Monoclinic Rb2AuAgS2 from first principles

This crystal was modelled from Rb2AuCuSe2 (C2/m) by replacing Cu by Ag, then replacing Se by S.

Structure relaxed by r2SCAN in our DFT code. Also run on that structure: the hybrid HSE06 (our DFT code). Relaxed separately: PBEsol (our DFT code) and the machine-learned potential PET-OMAD-S.

Computing times, on virtual CPUs of a shared AMD EPYC server
Method | k-points | One run
r2SCAN (our DFT code) | 6×6×5 | 66 s on 1 CPU
PBEsol (our DFT code) | 6×6×5 | 38 s on 1 CPU
mTASK (VASP) | 6×6×5 | not given
PBE0 (VASP) | 3×3×3 | not given
HSE06 (our DFT code) | 3×3×3 | 41 s on 1 CPU
PET-OMAD-S | n/a | under 1 s on 1 CPU
One run is the wall time to compute the 6-atom cell from scratch, at fixed geometry with those k-points, plus any analysis of its bands, orbitals and charges, which differs between methods.

The formation energy's elemental references include the S8 molecule.

The crystal is monoclinic (C2/m). Its primitive cell in POSCAR format:
Rb2AuAgS2
1.0
-0.0525 -2.4479 -7.4908
-0.0525 2.4479 -7.4908
5.5113 0 -0.038
Ag S Rb Au
1 2 2 1
Direct
0 0 0
0.1281 0.1281 0.2582
0.8719 0.8719 0.7418
0.3479 0.3479 0.262
0.6521 0.6521 0.738
0 0 0.5

At 0 K, r2SCAN finds no imaginary vibration at the zone centre.

Property | Method and value
Band gap (eV) | r2SCAN gives 1.98, HSE06 gives 2.49, PBEsol gives 1.53
Formation energy (eV/atom) | r2SCAN gives −0.834, PBEsol gives −0.686, PET-OMAD-S gives −0.676
Volume per atom (Å³) | r2SCAN gives 33.69, PBEsol gives 33.06, PET-OMAD-S gives 33.09
Bulk modulus (GPa) | PBEsol gives 16, PET-OMAD-S gives 15
Harmonic-mean electron mass (m_e) | r2SCAN gives 0.375, PBEsol gives 0.324
Mean electronic permittivity | r2SCAN gives 4.01, PBEsol gives 4.58

In r2SCAN the gap is nearly direct; the valence edge is mainly S p, Au d and Ag d. mTASK in the program VASP disagrees on the harmonic-mean electron mass, giving 0.535 m_e. PBE0 typically makes a semiconductor's gap 0.5 eV too wide. The hybrid PBE0 in the program VASP disagrees on the band gap, giving 3.19 eV.